Monoclinic Gd3CsNa2S6 from first principles

Gd3CsNa2S6 was derived from GdTlS2 (R-3m) by replacing 33.3% of the Tl by Rb in an ordered pattern, then replacing Tl by Na, then replacing Rb by Cs.

How was it computed?
The geometry is from PBEsol (our DFT code, 420 eV cutoff) under symmetry constraints. Values from the hybrid HSE06 (our DFT code) and the machine-learned potential SevenNet-0 follow a separate relaxation.

Computing times, on virtual CPUs of a shared AMD EPYC server
Method | k-points | One run
PBEsol (our DFT code) | 4×4×4 | 98 s on 1 CPU
r2SCAN (our DFT code) | 4×4×4 | 65 s on 2 CPUs
v2-sregTM (VASP) | 4×4×4 | not given
B3PW91 (VASP) | 2×2×2 | not given
HSE06 (our DFT code) | 3×3×3 | 70 s on 4 CPUs
SevenNet-0 | n/a | under 1 s on 1 CPU
One run is the wall time to compute the 12-atom cell from scratch, at fixed geometry with those k-points, plus any analysis of its bands, orbitals and charges, which differs between methods. Semilocal runs correct the energies, forces and stresses of HSE06 (our DFT code) for a coarse k-mesh, and a single run's time leaves them out.

The formation energy's elemental references include the S8 molecule. PBEsol: Without U the 4f levels lie too near the Fermi level. HSE06: An open 4f shell can settle in one of several states, which need not be the lowest. The HSE06 k-mesh is coarse, which can put its gap about 0.05 eV off. Bulk Gd3CsNa2S6 was computed with parallel spins. At its relaxed geometry under PBEsol, the lower of two antiparallel starts ends within 15 meV per magnetic atom, so the true order is left open.

Where are the atoms?
{"space_group": "C2/m (No. 12)", "abc_angstrom": [7.004, 12.125, 7.574], "angles": [90, 107.93, 90], "sites": [["S", "4i", 0.246, 0, 0.7052], ["S", "8j", 0.2707, 0.1724, 0.2944], ["Gd", "4h", 0, 0.1657, 0.5], ["Gd", "2d", 0, 0.5, 0.5], ["Cs", "2a", 0, 0, 0], ["Na", "4g", 0, 0.3321, 0]]}

What is known of its stability?
At 0 K, PBEsol finds no imaginary vibration at the zone centre.

What does the calculation predict?
Property | Method and value
Band gap (eV) | PBEsol gives 1.76, HSE06 gives 3.19
Formation energy (eV/atom) | PBEsol gives −1.827, HSE06 gives −1.942, SevenNet-0 gives −1.793
Spin moment per atom (μB) | PBEsol gives 1.75, HSE06 gives 1.75
Volume per atom (Å³) | PBEsol gives 25.50, HSE06 gives 26.45, SevenNet-0 gives 26.54

In PBEsol the valence edge is mainly S p; the conduction edge is mainly Gd f.